Relaxed structures: In6PAs5

In In6PAs5, one As atom in 20 (site 2 of 3) was replaced by O, Ge or Sn. All runs used one cell of 48 atoms, in which the atoms and the lattice relaxed.

In6PAs5 (R3), relaxed in r2SCAN+D3(BJ):
{"group": "R3", "cell": {"a": 7.385, "c": 21.028}, "sites": [["As", "3a", 0, 0, 0.2093], ["As", "3a", 0, 0, 0.5401], ["As", "9b", 0.0023, 0.6689, 0.7085], ["In", "3a", 0, 0, 0.3346], ["In", "3a", 0, 0, 0.665], ["In", "3a", 0, 0, 0.9974], ["In", "9b", 0.0021, 0.6751, 0.8339], ["P", "3a", 0, 0, 0.8752]]}

O substituting for As (site 2 of 3) in In6PAs5 (R3), 1 in 20, spin-polarized, relaxed in r2SCAN:
{"group": "R3", "cell": {"a": 14.756, "c": 20.99}, "sites": [["As", "3a", 0, 0, 0.2063], ["As", "9b", 0.0002, 0.4979, 0.5406], ["As", "9b", 0.0003, 0.6661, 0.7093], ["As", "9b", 0.0016, 0.1675, 0.0415], ["As", "9b", 0.0054, 0.5029, 0.2077], ["As", "9b", 0.1637, 0.0009, 0.7043], ["As", "9b", 0.1639, 0.0001, 0.3791], ["In", "3a", 0, 0, 0.331], ["In", "3a", 0, 0, 0.6508], ["In", "3a", 0, 0, 0.9972], ["In", "9b", 0.0011, 0.6634, 0.835], ["In", "9b", 0.0023, 0.5015, 0.9996], ["In", "9b", 0.0076, 0.1749, 0.167], ["In", "9b", 0.1507, 0.0032, 0.5064], ["In", "9b", 0.165, 0.0029, 0.8314], ["In", "9b", 0.1669, 0.3341, 0.6665], ["In", "9b", 0.1672, 0.3357, 0.9997], ["O", "3a", 0, 0, 0.5418], ["P", "3a", 0, 0, 0.8743], ["P", "9b", 0.1699, 0.8298, 0.2101]]}

O substituting for As (site 2 of 3) in In6PAs5 (R3), 1 in 20, spin-polarized, relaxed in PBEsol:
{"group": "R3", "cell": {"a": 14.698, "c": 20.898}, "sites": [["As", "3a", 0, 0, 0.2062], ["As", "9b", 0.0001, 0.4978, 0.5403], ["As", "9b", 0.0003, 0.666, 0.7093], ["As", "9b", 0.0018, 0.1676, 0.0415], ["As", "9b", 0.0052, 0.5027, 0.2076], ["As", "9b", 0.1635, 0.0008, 0.7042], ["As", "9b", 0.1639, 0.0002, 0.3794], ["In", "3a", 0, 0, 0.331], ["In", "3a", 0, 0, 0.6506], ["In", "3a", 0, 0, 0.9971], ["In", "9b", 0.0011, 0.6631, 0.8352], ["In", "9b", 0.0025, 0.5015, 0.9997], ["In", "9b", 0.008, 0.1753, 0.167], ["In", "9b", 0.1509, 0.0033, 0.5066], ["In", "9b", 0.1648, 0.003, 0.8313], ["In", "9b", 0.1671, 0.3343, 0.6665], ["In", "9b", 0.1673, 0.3358, 0.9995], ["O", "3a", 0, 0, 0.5415], ["P", "3a", 0, 0, 0.8743], ["P", "9b", 0.17, 0.8298, 0.2103]]}

O substituting for As (site 2 of 3) in In6PAs5 (R3), 1 in 20, spin-polarized, relaxed in r2SCAN+D3(BJ):
{"group": "R3", "cell": {"a": 14.683, "c": 20.892}, "sites": [["As", "3a", 0, 0, 0.2063], ["As", "9b", 0.0002, 0.4978, 0.5405], ["As", "9b", 0.0003, 0.6661, 0.7093], ["As", "9b", 0.0017, 0.1675, 0.0415], ["As", "9b", 0.0054, 0.5028, 0.2076], ["As", "9b", 0.1635, 0.0009, 0.7044], ["As", "9b", 0.1639, 0.0002, 0.3793], ["In", "3a", 0, 0, 0.3309], ["In", "3a", 0, 0, 0.6507], ["In", "3a", 0, 0, 0.9972], ["In", "9b", 0.0012, 0.6634, 0.835], ["In", "9b", 0.0024, 0.5015, 0.9997], ["In", "9b", 0.0078, 0.1751, 0.167], ["In", "9b", 0.1506, 0.0032, 0.5065], ["In", "9b", 0.165, 0.003, 0.8313], ["In", "9b", 0.1669, 0.3341, 0.6664], ["In", "9b", 0.1673, 0.3357, 0.9996], ["O", "3a", 0, 0, 0.5417], ["P", "3a", 0, 0, 0.8743], ["P", "9b", 0.17, 0.8298, 0.2102]]}

Ge substituting for As (site 2 of 3) in In6PAs5 (R3), 1 in 20, relaxed in r2SCAN:
{"group": "R3", "cell": {"a": 14.84, "c": 21.144}, "sites": [["As", "3a", 0, 0, 0.2094], ["As", "9b", 0.0001, 0.5006, 0.5402], ["As", "9b", 0.0002, 0.4992, 0.2092], ["As", "9b", 0.0003, 0.1686, 0.3751], ["As", "9b", 0.0005, 0.668, 0.3752], ["As", "9b", 0.001, 0.1668, 0.0418], ["As", "9b", 0.1661, 0.0012, 0.7093], ["Ge", "3a", 0, 0, 0.5401], ["In", "3a", 0, 0, 0.3348], ["In", "3a", 0, 0, 0.6626], ["In", "3a", 0, 0, 0.9976], ["In", "9b", 0.0008, 0.5001, 0.3344], ["In", "9b", 0.0037, 0.1694, 0.1672], ["In", "9b", 0.0049, 0.6696, 0.1675], ["In", "9b", 0.1635, 0.0009, 0.8343], ["In", "9b", 0.1664, 0.3339, 0.3302], ["In", "9b", 0.1666, 0.8329, 0.9984], ["In", "9b", 0.168, 0.0038, 0.501], ["P", "3a", 0, 0, 0.8755], ["P", "9b", 0.0007, 0.4998, 0.8747]]}

Ge substituting for As (site 2 of 3) in In6PAs5 (R3), 1 in 20, relaxed in PBEsol:
{"group": "R3", "cell": {"a": 14.778, "c": 21.05}, "sites": [["As", "3a", 0, 0, 0.2097], ["As", "9b", 0.0001, 0.5006, 0.5399], ["As", "9b", 0.0003, 0.4992, 0.2093], ["As", "9b", 0.0003, 0.1688, 0.3752], ["As", "9b", 0.0006, 0.6681, 0.3752], ["As", "9b", 0.0011, 0.1668, 0.0418], ["As", "9b", 0.166, 0.0014, 0.7094], ["Ge", "3a", 0, 0, 0.5397], ["In", "3a", 0, 0, 0.3352], ["In", "3a", 0, 0, 0.6624], ["In", "3a", 0, 0, 0.9975], ["In", "9b", 0.0009, 0.5001, 0.3346], ["In", "9b", 0.0038, 0.1694, 0.1673], ["In", "9b", 0.0051, 0.6696, 0.1676], ["In", "9b", 0.1634, 0.0011, 0.8345], ["In", "9b", 0.1664, 0.3339, 0.33], ["In", "9b", 0.1666, 0.8329, 0.9981], ["In", "9b", 0.1685, 0.004, 0.501], ["P", "3a", 0, 0, 0.8755], ["P", "9b", 0.0007, 0.4997, 0.8747]]}

Ge substituting for As (site 2 of 3) in In6PAs5 (R3), 1 in 20, relaxed in r2SCAN+D3(BJ):
{"group": "R3", "cell": {"a": 14.767, "c": 21.046}, "sites": [["As", "3a", 0, 0, 0.2095], ["As", "9b", 0.0001, 0.5007, 0.5402], ["As", "9b", 0.0002, 0.4992, 0.2092], ["As", "9b", 0.0003, 0.1687, 0.3751], ["As", "9b", 0.0005, 0.668, 0.3752], ["As", "9b", 0.001, 0.1668, 0.0418], ["As", "9b", 0.1661, 0.0013, 0.7094], ["Ge", "3a", 0, 0, 0.54], ["In", "3a", 0, 0, 0.3349], ["In", "3a", 0, 0, 0.6625], ["In", "3a", 0, 0, 0.9976], ["In", "9b", 0.0009, 0.5001, 0.3345], ["In", "9b", 0.0036, 0.1693, 0.1672], ["In", "9b", 0.005, 0.6695, 0.1675], ["In", "9b", 0.1635, 0.0009, 0.8344], ["In", "9b", 0.1665, 0.334, 0.3301], ["In", "9b", 0.1666, 0.8329, 0.9983], ["In", "9b", 0.1681, 0.0038, 0.501], ["P", "3a", 0, 0, 0.8756], ["P", "9b", 0.0007, 0.4997, 0.8747]]}

Sn substituting for As (site 2 of 3) in In6PAs5 (R3), 1 in 20, relaxed in r2SCAN:
{"group": "R3", "cell": {"a": 14.886, "c": 21.205}, "sites": [["As", "3a", 0, 0, 0.2104], ["As", "9b", 0.0002, 0.1699, 0.3736], ["As", "9b", 0.0008, 0.6683, 0.3748], ["As", "9b", 0.0009, 0.1665, 0.0419], ["As", "9b", 0.1654, 0.832, 0.8734], ["As", "9b", 0.1669, 0.4988, 0.3774], ["As", "9b", 0.167, 0.3352, 0.5431], ["In", "3a", 0, 0, 0.3359], ["In", "3a", 0, 0, 0.6691], ["In", "3a", 0, 0, 0.9977], ["In", "9b", 0, 0.1628, 0.8354], ["In", "9b", 0.0006, 0.5009, 0.6646], ["In", "9b", 0.0009, 0.5001, 0.3349], ["In", "9b", 0.0024, 0.1675, 0.1672], ["In", "9b", 0.005, 0.6693, 0.1669], ["In", "9b", 0.1603, 0.4899, 0.1653], ["In", "9b", 0.1668, 0.3346, 0.3295], ["P", "3a", 0, 0, 0.8758], ["P", "9b", 0.0033, 0.5013, 0.8742], ["Sn", "3a", 0, 0, 0.5402]]}

Sn substituting for As (site 2 of 3) in In6PAs5 (R3), 1 in 20, relaxed in PBEsol:
{"group": "R3", "cell": {"a": 14.826, "c": 21.157}, "sites": [["As", "3a", 0, 0, 0.2106], ["As", "9b", 0.0004, 0.1702, 0.3736], ["As", "9b", 0.0008, 0.6684, 0.3748], ["As", "9b", 0.0011, 0.1667, 0.0419], ["As", "9b", 0.1654, 0.8319, 0.8732], ["As", "9b", 0.1668, 0.3347, 0.5435], ["As", "9b", 0.1671, 0.4987, 0.3777], ["In", "3a", 0, 0, 0.336], ["In", "3a", 0, 0, 0.6692], ["In", "3a", 0, 0, 0.9976], ["In", "9b", 0.0006, 0.501, 0.6643], ["In", "9b", 0.001, 0.5001, 0.3353], ["In", "9b", 0.0026, 0.1676, 0.1671], ["In", "9b", 0.0052, 0.6693, 0.1668], ["In", "9b", 0.1597, 0.4893, 0.165], ["In", "9b", 0.1629, 0.0002, 0.8356], ["In", "9b", 0.1672, 0.3348, 0.3291], ["P", "3a", 0, 0, 0.8759], ["P", "9b", 0.003, 0.5012, 0.8742], ["Sn", "3a", 0, 0, 0.5402]]}

Sn substituting for As (site 2 of 3) in In6PAs5 (R3), 1 in 20, relaxed in r2SCAN+D3(BJ):
{"group": "R3", "cell": {"a": 14.811, "c": 21.107}, "sites": [["As", "3a", 0, 0, 0.2105], ["As", "9b", 0.0002, 0.1701, 0.3736], ["As", "9b", 0.0009, 0.6684, 0.3748], ["As", "9b", 0.0009, 0.1665, 0.0419], ["As", "9b", 0.1653, 0.8319, 0.8733], ["As", "9b", 0.1669, 0.3352, 0.5432], ["As", "9b", 0.1669, 0.4988, 0.3775], ["In", "3a", 0, 0, 0.336], ["In", "3a", 0, 0, 0.6691], ["In", "3a", 0, 0, 0.9977], ["In", "9b", 0, 0.1628, 0.8354], ["In", "9b", 0.0006, 0.501, 0.6645], ["In", "9b", 0.001, 0.5002, 0.335], ["In", "9b", 0.0023, 0.1674, 0.1672], ["In", "9b", 0.0052, 0.6692, 0.1669], ["In", "9b", 0.1602, 0.4898, 0.1653], ["In", "9b", 0.1669, 0.3347, 0.3293], ["P", "3a", 0, 0, 0.8759], ["P", "9b", 0.0033, 0.5013, 0.8742], ["Sn", "3a", 0, 0, 0.5401]]}
